FeCo7 (Pmm2)

The starting structure is that of Co (P6_3/mmc), with 1/8 of the Co replaced by Fe in one ordered arrangement.

How was it computed?
PBE: plane-wave DFT (VASP), gave the structure
MACE-MPA-0: machine-learned potential, relaxed for itself
r2SCAN: meta-GGA DFT (GPAW), at the PBE geometry

Computing times, on virtual CPUs of a shared server
Method | k-points | One run
PBE (VASP) | 14×9×4 | not given
r2SCAN (GPAW) | 14×9×4 | 18 min on 8 CPUs
MACE-MPA-0 | n/a | under 1 s on 1 CPU
One run is the wall time to compute the 8-atom cell from scratch, at fixed geometry with those k-points, plus any analysis of its bands, orbitals and charges, which differs between methods.

The density of states is a broadened average over interpolated bands, and can be 20% or more from the value at the Fermi level itself. The spins were started parallel, and another order may lie lower.

What does the calculation predict?
Property | PBE | MACE-MPA-0 | r2SCAN
Formation energy (eV/atom) | 0.023 | 0.014 | n/a
Spin moment per atom (μB) | 1.70 | n/a | 1.87
Volume per atom (Å³) | 10.93 | 11.04 | n/a
Bulk modulus (GPa) | n/a | 179 | n/a
Density of states at E_F (states/eV per atom) | 0.97 | n/a | 0.90

It has no band gap in PBE, and the states at the Fermi level are mainly Co d.

What is known of its stability?
At 0 K, MACE-MPA-0 finds no imaginary vibration in a supercell of 64 atoms. In PBE it is unstable against its elements.

Where are the atoms?
data_FeCo7
_symmetry_space_group_name_H-M 'Pmm2'
_symmetry_Int_Tables_number 25
_cell_length_a 2.491
_cell_length_b 4.064
_cell_length_c 8.641
_cell_angle_alpha 90
_cell_angle_beta 90
_cell_angle_gamma 90
loop_
_atom_site_label
_atom_site_fract_x
_atom_site_fract_y
_atom_site_fract_z
Fe1 0 0 0.3334
Co1 0.5 0 0.0813
Co2 0 0.5 0.1656
Co3 0.5 0.5 0.4187
Co4 0.5 0 0.5859
Co5 0 0.5 0.6662
Co6 0 0 0.8335
Co7 0.5 0.5 0.9155